Relaxed structures: NbRuAl2

In NbRuAl2, every Nb atom was replaced by Ti or Ta. Each began in the structure of NbRuAl2, and the atoms and the lattice relaxed within its symmetry.

NbRuAl2 (I-4m2), relaxed in r2SCAN+SOC (our DFT code):
{"group": "I-4m2", "cell": {"a": 3.966, "c": 7.704}, "sites": [["Al", "2b", 0, 0, 0.5], ["Al", "2c", 0, 0.5, 0.25], ["Nb", "2a", 0, 0, 0], ["Ru", "2d", 0, 0.5, 0.75]]}

TiRuAl2 (F-43m), relaxed in r2SCAN+SOC (our DFT code):
{"group": "F-43m", "cell": {"a": 6.117}, "sites": [["Al", "4b", 0, 0, 0.5], ["Al", "4c", 0.25, 0.25, 0.25], ["Ru", "4d", 0.25, 0.25, 0.75], ["Ti", "4a", 0, 0, 0]]}

TaRuAl2 (I-4m2), relaxed in PBEsol (our DFT code):
{"group": "I-4m2", "cell": {"a": 3.941, "c": 7.703}, "sites": [["Al", "2b", 0, 0, 0.5], ["Al", "2c", 0, 0.5, 0.25], ["Ru", "2d", 0, 0.5, 0.75], ["Ta", "2a", 0, 0, 0]]}

TaRuAl2 (I-4m2), relaxed in r2SCAN+SOC (our DFT code):
{"group": "I-4m2", "cell": {"a": 3.95, "c": 7.739}, "sites": [["Al", "2b", 0, 0, 0.5], ["Al", "2c", 0, 0.5, 0.25], ["Ru", "2d", 0, 0.5, 0.75], ["Ta", "2a", 0, 0, 0]]}

TaRuAl2 (I-4m2), relaxed in PBE (CP2K):
{"group": "I-4m2", "cell": {"a": 3.97, "c": 7.803}, "sites": [["Al", "2b", 0, 0, 0.5], ["Al", "2c", 0, 0.5, 0.25], ["Ru", "2d", 0, 0.5, 0.75], ["Ta", "2a", 0, 0, 0]]}
